Crystal record: BaAgLiSe2 (Cmme)

This crystal was derived from BaAgCuSe2 (Cmme) by replacing Cu by Li.

Method
Our DFT code relaxed the cell in HSE06, with our DFT code's soft PAW datasets, plane waves to 420 eV, Gaussian smearing of 0.02 eV, and energies, forces and stresses corrected to twice the k-points along each axis by r2SCAN's change. A copy was also relaxed with r2SCAN (our DFT code) and the machine-learned potential SevenNet-l3i5+D3(BJ).

Computing times, on virtual CPUs of a shared AMD EPYC server
Method | k-points | One run
HSE06 (our DFT code) | 4×4×4 | 72 s on 2 CPUs
r2SCAN (our DFT code) | 5×5×4 | 64 s on 1 CPU
r2SCAN+D3(BJ) (VASP) | 5×5×4 | not given
TM (VASP) | 5×5×4 | not given
SevenNet-l3i5+D3(BJ) | n/a | under 1 s on 1 CPU
One run is the wall time to compute the 10-atom cell from scratch, at fixed geometry with those k-points, plus any analysis of its bands, orbitals and charges, which differs between methods. Semilocal runs correct the energies, forces and stresses of HSE06 (our DFT code) for a coarse k-mesh, and a single run's time leaves them out.

A machine-learned potential finds that this structure, once disturbed, distorts and gains at least 93 meV per atom.

Properties
Band gap (eV): HSE06 gives 2.30, r2SCAN gives 1.92
Formation energy (eV/atom): HSE06 gives −1.276, r2SCAN gives −1.307, SevenNet-l3i5+D3(BJ) gives −1.156
Volume per atom (Å³): HSE06 gives 25.11, r2SCAN gives 25.13, SevenNet-l3i5+D3(BJ) gives 24.50
Bulk modulus (GPa): HSE06 gives 41, r2SCAN gives 43

In HSE06 the gap is nearly direct. LDA in the program VASP disagrees on the band gap, giving 1.23 eV.

Stability
At 0 K, PBEsol in our DFT code finds it unstable, with imaginary vibration at the zone centre (down to 191i cm⁻¹).

Structure
data_BaAgLiSe2
_symmetry_space_group_name_H-M 'Cmme'
_symmetry_Int_Tables_number 67
_cell_length_a 5.876
_cell_length_b 14.492
_cell_length_c 5.897
_cell_angle_alpha 90
_cell_angle_beta 90
_cell_angle_gamma 90
loop_
_atom_site_label
_atom_site_fract_x
_atom_site_fract_y
_atom_site_fract_z
Li1 0 0 0.5
Se1 0 0.627 0.2464
Ag1 0.25 0 0
Ba1 0 0.25 0.2417